Relaxed structures: In2GaP3

One point defect at a time was put into strained In2GaP3: In-on-P antisite (next to 4 In); P vacancy (next to 1 Ga and 3 In); Ga vacancy. The perfect cell has 24 atoms. Its lattice was held, and the atoms relaxed.

In2GaP3 (P3m1), under +0.5% of biaxial strain in the (0001) plane ({111} on the underlying cubic axes), relaxed in PBEsol (VASP):
{"group": "P3m1", "cell": {"a": 4.073, "c": 9.932}, "sites": [["Ga", "1b", "1/3", "2/3", 0.3336], ["In", "1a", 0, 0, 0.0066], ["In", "1c", "2/3", "1/3", 0.6605], ["P", "1a", 0, 0, 0.2632], ["P", "1b", "1/3", "2/3", 0.5704], ["P", "1c", "2/3", "1/3", 0.9156]]}

A neutral In-on-P antisite (next to 4 In) in In2GaP3 (P3m1), under +0.5% of biaxial strain in the (0001) plane ({111} on the underlying cubic axes), 24-atom cell, relaxed in PBEsol (VASP):
{"group": "P3m1", "cell": {"a": 8.145, "c": 9.932}, "sites": [["Ga", "1b", "1/3", "2/3", 0.6539], ["Ga", "3d", 0.3402, 0.1701, 0.6706], ["In", "1a", 0, 0, 0.1006], ["In", "1a", 0, 0, 0.3662], ["In", "1c", "2/3", "1/3", 0.9982], ["In", "3d", 0.1741, 0.3482, 0.9787], ["In", "3d", 0.5008, 0.0015, 0.3401], ["P", "1b", "1/3", "2/3", 0.4204], ["P", "1c", "2/3", "1/3", 0.7462], ["P", "3d", 0.001, 0.5005, 0.085], ["P", "3d", 0.1691, 0.3382, 0.7269], ["P", "3d", 0.3399, 0.17, 0.4368]]}

A neutral P vacancy (next to 1 Ga and 3 In) in In2GaP3 (P3m1), under +0.5% of biaxial strain in the (0001) plane ({111} on the underlying cubic axes), 24-atom cell, spin-polarized, relaxed in PBEsol (VASP):
{"group": "P3m1", "cell": {"a": 8.145, "c": 9.932}, "sites": [["Ga", "1a", 0, 0, 0.688], ["Ga", "3d", 0.0055, 0.5028, 0.6593], ["In", "1b", "1/3", "2/3", 0.0013], ["In", "1c", "2/3", "1/3", 0.3429], ["In", "3d", 0.1477, 0.2953, 0.3466], ["In", "3d", 0.3319, 0.1659, 0.9915], ["P", "1b", "1/3", "2/3", 0.7397], ["P", "1c", "2/3", "1/3", 0.0819], ["P", "3d", 0.0066, 0.5033, 0.4231], ["P", "3d", 0.1648, 0.3297, 0.0873], ["P", "3d", 0.3359, 0.1679, 0.7311]]}

A neutral Ga vacancy in In2GaP3 (P3m1), under +0.5% of biaxial strain in the (0001) plane ({111} on the underlying cubic axes), 24-atom cell, relaxed in PBEsol (VASP):
{"group": "P3m1", "cell": {"a": 8.145, "c": 9.932}, "sites": [["Ga", "3d", 0.5023, 0.0046, 0.6653], ["In", "1b", "1/3", "2/3", 0.9975], ["In", "1c", "2/3", "1/3", 0.3377], ["In", "3d", 0.1573, 0.3146, 0.3458], ["In", "3d", 0.3316, 0.1658, 0.9835], ["P", "1a", 0, 0, 0.479], ["P", "1b", "1/3", "2/3", 0.7364], ["P", "1c", "2/3", "1/3", 0.0796], ["P", "3d", 0.0024, 0.5012, 0.4267], ["P", "3d", 0.1641, 0.3281, 0.0861], ["P", "3d", 0.333, 0.1665, 0.727]]}
